Relaxed structures: LaPd2Ga

In LaPd2Ga, every Ga atom was replaced by Al, Si or In. Each began in the structure of LaPd2Ga, and the atoms and the lattice relaxed within its symmetry.

LaPd2Ga (R-3m), relaxed in LDA (GPAW):
{"group": "R-3m", "cell": {"a": 4.33, "c": 14.457}, "sites": [["Ga", "3b", 0, 0, 0.5], ["La", "3a", 0, 0, 0], ["Pd", "6c", 0, 0, 0.2096]]}

LaPd2Ga (R-3m), relaxed in MS2 (VASP):
{"group": "R-3m", "cell": {"a": 4.378, "c": 14.672}, "sites": [["Ga", "3b", 0, 0, 0.5], ["La", "3a", 0, 0, 0], ["Pd", "6c", 0, 0, 0.2081]]}

LaPd2Ga (R-3m), relaxed in TM (VASP):
{"group": "R-3m", "cell": {"a": 4.408, "c": 14.447}, "sites": [["Ga", "3b", 0, 0, 0.5], ["La", "3a", 0, 0, 0], ["Pd", "6c", 0, 0, 0.2092]]}

LaPd2Ga (R-3m), relaxed in HISS (our DFT code):
{"group": "R-3m", "cell": {"a": 4.449, "c": 14.536}, "sites": [["Ga", "3b", 0, 0, 0.5], ["La", "3a", 0, 0, 0], ["Pd", "6c", 0, 0, 0.2081]]}

LaPd2Ga (R-3m), relaxed in optB88-vdW (CP2K):
{"group": "R-3m", "cell": {"a": 4.46, "c": 14.762}, "sites": [["Ga", "3b", 0, 0, 0.5], ["La", "3a", 0, 0, 0], ["Pd", "6c", 0, 0, 0.2114]]}

LaPd2Al (R-3m), relaxed in LDA (GPAW):
{"group": "R-3m", "cell": {"a": 4.318, "c": 14.68}, "sites": [["Al", "3b", 0, 0, 0.5], ["La", "3a", 0, 0, 0], ["Pd", "6c", 0, 0, 0.209]]}

LaPd2Al (R-3m), relaxed in MS2 (VASP):
{"group": "R-3m", "cell": {"a": 4.376, "c": 14.826}, "sites": [["Al", "3b", 0, 0, 0.5], ["La", "3a", 0, 0, 0], ["Pd", "6c", 0, 0, 0.2078]]}

LaPd2Al (R-3m), relaxed in TM (VASP):
{"group": "R-3m", "cell": {"a": 4.385, "c": 14.721}, "sites": [["Al", "3b", 0, 0, 0.5], ["La", "3a", 0, 0, 0], ["Pd", "6c", 0, 0, 0.2084]]}

LaPd2Al (R-3m), relaxed in HISS (our DFT code):
{"group": "R-3m", "cell": {"a": 4.431, "c": 14.767}, "sites": [["Al", "3b", 0, 0, 0.5], ["La", "3a", 0, 0, 0], ["Pd", "6c", 0, 0, 0.207]]}

LaPd2Al (R-3m), relaxed in optB88-vdW (CP2K):
{"group": "R-3m", "cell": {"a": 4.407, "c": 15.141}, "sites": [["Al", "3b", 0, 0, 0.5], ["La", "3a", 0, 0, 0], ["Pd", "6c", 0, 0, 0.2098]]}

LaPd2Si (R-3m), relaxed in r2SCAN (our DFT code):
{"group": "R-3m", "cell": {"a": 4.247, "c": 15.48}, "sites": [["La", "3a", 0, 0, 0], ["Pd", "6c", 0, 0, 0.2068], ["Si", "3b", 0, 0, 0.5]]}

LaPd2Si (R-3m), relaxed in LDA (GPAW):
{"group": "R-3m", "cell": {"a": 4.183, "c": 15.178}, "sites": [["La", "3a", 0, 0, 0], ["Pd", "6c", 0, 0, 0.2078], ["Si", "3b", 0, 0, 0.5]]}

LaPd2Si (R-3m), relaxed in MS2 (VASP):
{"group": "R-3m", "cell": {"a": 4.235, "c": 15.293}, "sites": [["La", "3a", 0, 0, 0], ["Pd", "6c", 0, 0, 0.2063], ["Si", "3b", 0, 0, 0.5]]}

LaPd2Si (R-3m), relaxed in TM (VASP):
{"group": "R-3m", "cell": {"a": 4.25, "c": 15.141}, "sites": [["La", "3a", 0, 0, 0], ["Pd", "6c", 0, 0, 0.2066], ["Si", "3b", 0, 0, 0.5]]}

LaPd2Si (R-3m), relaxed in HISS (our DFT code):
{"group": "R-3m", "cell": {"a": 4.266, "c": 15.309}, "sites": [["La", "3a", 0, 0, 0], ["Pd", "6c", 0, 0, 0.2058], ["Si", "3b", 0, 0, 0.5]]}

LaPd2Si (R-3m), relaxed in HSE06 (our DFT code):
{"group": "R-3m", "cell": {"a": 4.254, "c": 15.403}, "sites": [["La", "3a", 0, 0, 0], ["Pd", "6c", 0, 0, 0.2063], ["Si", "3b", 0, 0, 0.5]]}

LaPd2Si (R-3m), relaxed in optB88-vdW (CP2K):
{"group": "R-3m", "cell": {"a": 4.286, "c": 15.527}, "sites": [["La", "3a", 0, 0, 0], ["Pd", "6c", 0, 0, 0.2089], ["Si", "3b", 0, 0, 0.5]]}

LaPd2In (R-3m), relaxed in LDA (GPAW):
{"group": "R-3m", "cell": {"a": 4.574, "c": 13.886}, "sites": [["In", "3b", 0, 0, 0.5], ["La", "3a", 0, 0, 0], ["Pd", "6c", 0, 0, 0.2133]]}

LaPd2In (R-3m), relaxed in MS2 (VASP):
{"group": "R-3m", "cell": {"a": 4.643, "c": 14.04}, "sites": [["In", "3b", 0, 0, 0.5], ["La", "3a", 0, 0, 0], ["Pd", "6c", 0, 0, 0.2118]]}

LaPd2In (R-3m), relaxed in TM (VASP):
{"group": "R-3m", "cell": {"a": 4.65, "c": 13.932}, "sites": [["In", "3b", 0, 0, 0.5], ["La", "3a", 0, 0, 0], ["Pd", "6c", 0, 0, 0.214]]}

LaPd2In (R-3m), relaxed in HISS (our DFT code):
{"group": "R-3m", "cell": {"a": 4.683, "c": 14.147}, "sites": [["In", "3b", 0, 0, 0.5], ["La", "3a", 0, 0, 0], ["Pd", "6c", 0, 0, 0.2116]]}

LaPd2In (R-3m), relaxed in HSE06 (our DFT code):
{"group": "R-3m", "cell": {"a": 4.685, "c": 14.12}, "sites": [["In", "3b", 0, 0, 0.5], ["La", "3a", 0, 0, 0], ["Pd", "6c", 0, 0, 0.2121]]}

LaPd2In (R-3m), relaxed in optB88-vdW (CP2K):
{"group": "R-3m", "cell": {"a": 4.72, "c": 14.117}, "sites": [["In", "3b", 0, 0, 0.5], ["La", "3a", 0, 0, 0], ["Pd", "6c", 0, 0, 0.2172]]}

LaPd2Si (R-3m), held on the lattice of LaPd2Ga, relaxed in r2SCAN (our DFT code):
{"group": "R-3m", "cell": {"a": 4.409, "c": 14.779}, "sites": [["La", "3a", 0, 0, 0], ["Pd", "6c", 0, 0, 0.2041], ["Si", "3b", 0, 0, 0.5]]}

LaPd2Si (R-3m), held on the lattice of LaPd2Ga, relaxed in PBEsol (our DFT code):
{"group": "R-3m", "cell": {"a": 4.38, "c": 14.491}, "sites": [["La", "3a", 0, 0, 0], ["Pd", "6c", 0, 0, 0.2051], ["Si", "3b", 0, 0, 0.5]]}

LaPd2Si (R-3m), held on the lattice of LaPd2Ga, relaxed in LDA (GPAW):
{"group": "R-3m", "cell": {"a": 4.33, "c": 14.455}, "sites": [["La", "3a", 0, 0, 0], ["Pd", "6c", 0, 0, 0.2055], ["Si", "3b", 0, 0, 0.5]]}

LaPd2Si (R-3m), held on the lattice of LaPd2Ga, relaxed in MS2 (VASP):
{"group": "R-3m", "cell": {"a": 4.378, "c": 14.675}, "sites": [["La", "3a", 0, 0, 0], ["Pd", "6c", 0, 0, 0.2042], ["Si", "3b", 0, 0, 0.5]]}

LaPd2Si (R-3m), held on the lattice of LaPd2Ga, relaxed in TM (VASP):
{"group": "R-3m", "cell": {"a": 4.408, "c": 14.452}, "sites": [["La", "3a", 0, 0, 0], ["Pd", "6c", 0, 0, 0.2049], ["Si", "3b", 0, 0, 0.5]]}

LaPd2Si (R-3m), held on the lattice of LaPd2Ga, relaxed in HISS (our DFT code):
{"group": "R-3m", "cell": {"a": 4.449, "c": 14.54}, "sites": [["La", "3a", 0, 0, 0], ["Pd", "6c", 0, 0, 0.2035], ["Si", "3b", 0, 0, 0.5]]}

LaPd2Si (R-3m), held on the lattice of LaPd2Ga, relaxed in HSE06 (our DFT code):
{"group": "R-3m", "cell": {"a": 4.446, "c": 14.559}, "sites": [["La", "3a", 0, 0, 0], ["Pd", "6c", 0, 0, 0.2038], ["Si", "3b", 0, 0, 0.5]]}

LaPd2Si (R-3m), held on the lattice of LaPd2Ga, relaxed in optB88-vdW (CP2K):
{"group": "R-3m", "cell": {"a": 4.46, "c": 14.761}, "sites": [["La", "3a", 0, 0, 0], ["Pd", "6c", 0, 0, 0.2068], ["Si", "3b", 0, 0, 0.5]]}
